Monoclinic Zn2GeAs3 from first principles

This crystal was modelled from Zn2SnAs3 (Cc) by rearranging the Zn and Sn atoms into a pattern of space group Imm2, then replacing Sn by Ge.

The geometry is from r2SCAN (VASP, 500 eV cutoff) under symmetry constraints. Single-point runs followed with the hybrid HSE06 (VASP). Values from PBEsol (VASP) and the machine-learned potential MACE-MPA-0 follow a separate relaxation.

Computing times, on virtual CPUs of a shared Intel Xeon server
Method | k-points | One run
r2SCAN (VASP) | 7×7×11 | 3.5 min on 12 CPUs
PBEsol (VASP) | 7×7×11 | 5.1 min on 1 CPU
MVS (VASP) | 7×7×11 | 6.7 min on 4 CPUs
HSE06 (VASP) | 6×6×10 | 33 min on 16 CPUs
MACE-MPA-0 | n/a | under 1 s on 1 CPU
One run is the wall time to compute the 6-atom cell from scratch, at fixed geometry with those k-points, plus any analysis of its bands, orbitals and charges, which differs between methods. HSE06 (VASP) takes its exact exchange from every second k-point along each axis.

To within 0.02 Å, the relaxed crystal has the higher symmetry Imm2. In a test of crystals so near a higher symmetry, about one in twenty had stopped over 1 meV per atom short of its minimum. HSE06 tends to make a metal's bands too wide and its moments too large, so a GGA is often nearer to measurement. The density of states is a broadened average over interpolated bands, and can be 20% or more from the value at the Fermi level itself.

The crystal is monoclinic, Cm (No. 8), with a = 6.981 Å, b = 12.063 Å, c = 3.778 Å, β = 122.7°. Its sites are Zn 4b (0.246, 0.3340, 0.995); Ge 2a (0.242, 0, 0.991); As 4b (0.013, 0.1673, 0.762), 2a (0.504, 0, 0.753).

Property | r2SCAN | HSE06 | PBEsol | MACE-MPA-0
Formation energy (eV/atom) | −0.171 | n/a | −0.063 | −0.124
Volume per atom (Å³) | 22.30 | n/a | 22.11 | 23.58
Bulk modulus (GPa) | n/a | n/a | n/a | 55
Density of states at E_F (states/eV per atom) | 0.35 | 0.26 | 0.35 | n/a

It has no band gap in r2SCAN, and the states at the Fermi level are mainly As p. It has none in HSE06 either.

At 0 K, MACE-MPA-0 finds no imaginary vibration in a supercell of 48 atoms.